Relaxed structures: Cd4HgTe5

Films of Cd4HgTe5 with (100) faces were cut to different thicknesses. Each has the bulk's composition, and bare surfaces. Indices refer to the conventional cell of the ordered crystal (I-4). On the cubic axes of the simpler crystal in which Cd and Hg aren't told apart, (100) is of the type {310}. The in-plane lattice was held at the bulk's, and all atoms relaxed.

The (100) surface of Cd4HgTe5 (I-4), 5.1 Å film, relaxed in PBEsol:
10
Lattice="10.2667 0 0 0 6.492 0 0 0 17.1138" pbc="T T F"
Te 1.399 6.015 6.393
Te 8.17 3.337 7.199
Cd 2.201 1.501 7.999
Cd 3.363 5.081 8.219
Te 5.133 0.662 8.557
Hg 0 4.8 8.557
Cd 6.904 5.081 8.895
Cd 8.065 1.501 9.115
Te 2.097 3.337 9.914
Te 8.867 6.015 10.721

The (100) surface of Cd4HgTe5 (I-4), 10.3 Å film, relaxed in PBEsol:
20
Lattice="10.2667 0 0 0 6.492 0 0 0 22.2431" pbc="T T F"
Te 0.636 0.225 6.293
Te 8.451 2.925 7.244
Cd 6.744 4.883 7.787
Cd 2.54 1.167 7.879
Hg 0.181 4.776 8.131
Te 5.098 0.277 8.743
Cd 7.419 1.883 9.627
Te 2.152 3.345 9.581
Te 9.233 6.419 10.485
Cd 4.243 4.937 10.75
Cd 0.891 1.691 11.493
Te 6.168 3.173 11.758
Cd 7.981 5.129 12.616
Te 2.981 0.099 12.662
Te 0.035 3.523 13.5
Hg 4.952 1.53 14.112
Cd 2.593 4.413 14.364
Cd 8.656 1.637 14.456
Te 6.949 6.171 14.999
Te 4.497 3.471 15.95

The (100) surface of Cd4HgTe5 (I-4), 15.4 Å film, relaxed in PBEsol:
30
Lattice="10.2667 0 0 0 6.492 0 0 0 27.3723" pbc="T T F"
Te 0.652 0.184 6.244
Te 8.429 2.884 7.278
Cd 6.7 4.83 7.799
Cd 2.48 1.194 7.874
Hg 0.099 4.81 8.136
Te 5.07 0.272 8.696
Cd 7.419 1.756 9.644
Te 2.07 3.336 9.595
Te 9.302 6.375 10.504
Cd 4.153 4.931 10.673
Cd 0.938 1.656 11.572
Te 6.215 3.309 11.656
Te 3.035 0.075 12.654
Cd 8.266 4.955 12.675
Hg 5.133 1.637 13.686
Te 0 3.251 13.686
Te 7.232 0.075 14.719
Cd 2 4.955 14.697
Te 4.052 3.309 15.716
Cd 9.328 1.656 15.8
Cd 6.114 4.931 16.699
Te 0.965 6.375 16.868
Cd 2.848 1.756 17.728
Te 8.196 3.336 17.777
Te 5.196 0.272 18.677
Hg 10.168 4.81 19.237
Cd 7.786 1.194 19.499
Cd 3.567 4.83 19.574
Te 1.837 2.884 20.094
Te 9.615 0.184 21.128

The (100) surface of Cd4HgTe5 (I-4), 20.5 Å film, relaxed in PBEsol:
40
Lattice="10.2667 0 0 0 6.492 0 0 0 32.5016" pbc="T T F"
Te 0.608 0.166 6.249
Te 8.391 2.879 7.267
Cd 6.654 4.817 7.796
Cd 2.433 1.185 7.877
Hg 0.055 4.8 8.151
Te 5.027 0.261 8.693
Cd 7.381 1.741 9.626
Te 2.033 3.322 9.602
Te 9.268 6.375 10.505
Cd 4.118 4.92 10.673
Cd 0.915 1.637 11.586
Te 6.194 3.303 11.637
Te 3.004 0.044 12.67
Cd 8.235 4.955 12.674
Hg 5.097 1.64 13.654
Te 10.247 3.264 13.682
Te 7.176 0.056 14.716
Cd 2.031 4.878 14.726
Te 4.11 3.28 15.73
Cd 9.237 1.659 15.75
Te 1.023 0.034 16.772
Cd 6.163 4.905 16.751
Cd 3.102 1.632 17.776
Te 8.224 3.302 17.786
Te 5.153 0.018 18.819
Hg 0.037 4.886 18.847
Cd 7.165 1.709 19.827
Te 2.129 3.29 19.832
Te 9.206 0.057 20.865
Cd 4.218 4.883 20.916
Cd 1.015 1.674 21.829
Te 6.132 3.129 21.996
Te 3.1 0.076 22.899
Cd 8.019 4.987 22.876
Te 0.106 3.507 23.809
Hg 5.078 1.554 24.351
Cd 2.7 4.431 24.625
Cd 8.746 1.571 24.706
Te 7.009 6.125 25.234
Te 4.525 3.412 26.252
